Al4Se3S3 (Cm)

This crystal was modelled from Al2S3 (Cmc21) by replacing 50% of the S by Se in an ordered pattern.

Our DFT code relaxed the cell in r2SCAN+D3(BJ), with our DFT code's soft PAW datasets, plane waves to 500 eV, Gaussian smearing of 0.02 eV. A copy was also relaxed with the hybrid HSE06+D3(BJ) (our DFT code) and rVV10 (our DFT code).

Computing times, on virtual CPUs of a shared AMD EPYC server
Method | k-points | One run
r2SCAN+D3(BJ) (our DFT code) | 6×4×6 | 76 s on 1 CPU
r2SCAN+D3(BJ) (VASP) | 6×4×6 | not given
rVV10 (our DFT code) | 6×4×6 | 64 s on 1 CPU
r2SCAN+rVV10 (VASP) | 6×4×6 | not given
LMBJ (VASP) | 6×4×6 | not given
DD-r2SCANH (VASP) | 4×2×4 | not given
HSE06+D3(BJ) (our DFT code) | 4×3×4 | 67 s on 2 CPUs
One run is the wall time to compute the 10-atom cell from scratch, at fixed geometry with those k-points, plus any analysis of its bands, orbitals and charges, which differs between methods. One run of DD-r2SCANH (VASP) leaves out the run for its permittivity. Semilocal runs correct the energies, forces and stresses of HSE06+D3(BJ) (our DFT code) for a coarse k-mesh, and a single run's time leaves them out.

The formation energy's elemental references include the S8 molecule. HSE06+D3(BJ) (our DFT code): In tests on layered crystals, this functional made a layer's own lattice about 1% too small, and put the layers about 3% too close. The HSE06+D3(BJ) k-mesh is coarse, which can put its gap about 0.05 eV off.

Band gap (eV): r2SCAN+D3(BJ) gives 2.71, HSE06+D3(BJ) gives 3.02, rVV10 gives 2.10
Formation energy (eV/atom): r2SCAN+D3(BJ) gives −1.135, HSE06+D3(BJ) gives −1.136, rVV10 gives −0.999
Volume per atom (Å³): r2SCAN+D3(BJ) gives 21.15, HSE06+D3(BJ) gives 20.23, rVV10 gives 21.93
Bulk modulus (GPa): r2SCAN+D3(BJ) gives 41, HSE06+D3(BJ) gives 48, rVV10 gives 40

In r2SCAN+D3(BJ) the gap is indirect; the valence edge is mainly Se p and S p.

At 0 K, rVV10 finds no imaginary vibration at the zone centre. Its r2SCAN+D3(BJ) energy of mixing from Al2S3 and Al2Se3 in the Cmc21 structure is +14 meV/atom.

data_Al4Se3S3
_symmetry_space_group_name_H-M 'Cm'
_symmetry_Int_Tables_number 8
_cell_length_a 19.15
_cell_length_b 3.68
_cell_length_c 6.004
_cell_angle_alpha 90
_cell_angle_beta 91.25
_cell_angle_gamma 90
loop_
_atom_site_label
_atom_site_fract_x
_atom_site_fract_y
_atom_site_fract_z
Al1 0.8765 0 0.4904
Al2 0.1167 0 0.0103
Al3 0.6717 0 0.4398
Al4 0.3324 0 0.9273
S1 0.8845 0 0.1219
Se1 0.1089 0 0.6229
S2 0.7763 0 0.6944
Se2 0.2284 0 0.2003
S3 0.5701 0 0.1636
Se3 0.4346 0 0.6594